Computed properties of Pb2SiN2Cl2 (C2/m)

Pb2SiN2Cl2 was built from Sr2SiN2Cl2 (C2/m; itself made from Sr2CN2Cl2 by substitution) by replacing Sr by Pb.

The geometry is from PBE (our DFT code, 420 eV cutoff) under symmetry constraints. Single-point runs followed with the hybrid HSE06 (our DFT code).

Computing times, on virtual CPUs of a shared Intel Xeon (Granite Rapids) server
Method | k-points | One run
PBE (our DFT code) | 7×7×4 | 26 s on 1 CPU
HSE06 (our DFT code) | 4×4×2 | 2.2 min on 2 CPUs
One run is the wall time to compute the 7-atom cell from scratch, at fixed geometry with those k-points, plus any analysis of its bands, orbitals and charges, which differs between methods.

A machine-learned potential finds that this structure, once disturbed, distorts and gains at least 120 meV per atom. The HSE06 k-mesh misses a band edge, which was reached by a step of 0.08 eV along the PBE bands. Spin-orbit coupling is left out of the properties listed below, though the crystal holds Pb. In PBE, the conduction edge lies off the points of symmetry and was only roughly located, which at times puts the electron mass 10% or more off. In PBE, the valence edge lies off the points of symmetry and was only roughly located, which at times puts the hole mass 10% or more off.

The crystal is monoclinic, C2/m (No. 12), with a = 11.195 Å, b = 3.905 Å, c = 7.639 Å, β = 104.9°. Its sites are N 4i (0.1354, 0, 0.450); Si 2c (0, 0, 1/2); Cl 4i (0.4082, 0, 0.236); Pb 4i (0.6869, 0, 0.287). Si has 4 Cl at 2.80 and 2 N at 1.65 Å; Pb has 3 Cl at 3.04 to 3.26 and 3 N at 2.44 to 2.46 Å.

At 0 K, PBE finds it unstable, with imaginary vibration at the zone centre (down to 193i cm⁻¹).

Property | PBE | HSE06
Band gap (eV) | 2.54 | 3.48
Formation energy (eV/atom) | −0.370 | n/a
Volume per atom (Å³) | 23.05 | n/a
Harmonic-mean electron mass (m_e) | 0.556 | n/a
Harmonic-mean hole mass (m_e) | 1.33 | n/a
Long-wavelength refractive index | 2.28 | n/a

In PBE the gap is nearly direct. Local-orbital LDA in the program SIESTA has no result, as it relaxes the crystal to another structure. r2SCAN+rVV10 in our DFT code has no result, as it relaxes the crystal to another structure.